Ba5BiAsO2 (Cm)

This crystal was built from Ba5Bi2O2 (C2/m) by replacing 50% of the Bi by Sb in an ordered pattern, then replacing Sb by As.

How was it computed?
VASP relaxed the cell in HSE06, with PBE PAW potentials (O, As, Ba_sv_GW, Bi_d), a 520 eV cutoff, Gaussian smearing of 0.02 eV, 25% exact exchange screened at 0.2 1/Å, and energies, forces and stresses corrected to twice the k-points along each axis by r2SCAN's change. A copy was also relaxed with r2SCAN (VASP) and the machine-learned potential SevenNet-0+D3(BJ).

Computing times, on virtual CPUs of a shared AMD EPYC server
Method | k-points | One run
HSE06 (VASP) | 3×3×2 | 8.7 min on 16 CPUs
r2SCAN (VASP) | 5×5×3 | 4.7 min on 8 CPUs
LAK (VASP) | 5×5×3 | 6.5 min on 4 CPUs
rMS-RPBEl (VASP) | 5×5×3 | 5.8 min on 4 CPUs
PBE0 (VASP) | 3×3×2 | 3.9 min on 16 CPUs
SevenNet-0+D3(BJ) | n/a | under 1 s on 1 CPU
One run is the wall time to compute the 9-atom cell from scratch, at fixed geometry with those k-points, plus any analysis of its bands, orbitals and charges, which differs between methods. Semilocal runs correct the energies, forces and stresses of HSE06 (VASP) for a coarse k-mesh, and a single run's time leaves them out.

Spin-orbit coupling is left out of the properties listed below, though the crystal holds Bi. The HSE06 k-mesh is coarse, which can put its gap about 0.05 eV off.

Where are the atoms?
Monoclinic, Cm (No. 8), with a = 14.321 Å, b = 5.533 Å, c = 7.914 Å, β = 108.1°
O 2a (0.1542, 0, 0.879), 2a (0.8355, 0, 0.111)
Ba 2a (0.9885, 0, 0.984), 2a (0.1698, 0, 0.573), 2a (0.8721, 0, 0.441), 2a (0.3282, 0, 0.091), 2a (0.6533, 0, 0.898)
As 2a (0.4007, 0, 0.715)
Bi 2a (0.5976, 0, 0.308)

What does the calculation predict?
Method | Band gap (eV) | Formation energy (eV/atom) | Volume per atom (Å³) | Bulk modulus (GPa)
HSE06 | 1.67 | −1.786 | 33.12 | n/a
r2SCAN | 1.38 | −1.911 | 33.14 | n/a
SevenNet-0+D3(BJ) | n/a | −1.732 | 33.23 | 30

In HSE06 the gap is nearly direct. PBE0 typically makes a semiconductor's gap 0.5 eV too wide. The hybrid PBE0 in the program VASP disagrees on the band gap, giving 2.32 eV.

What is known of its stability?
At 0 K, SevenNet-0+D3(BJ) finds no imaginary vibration in a supercell of 72 atoms.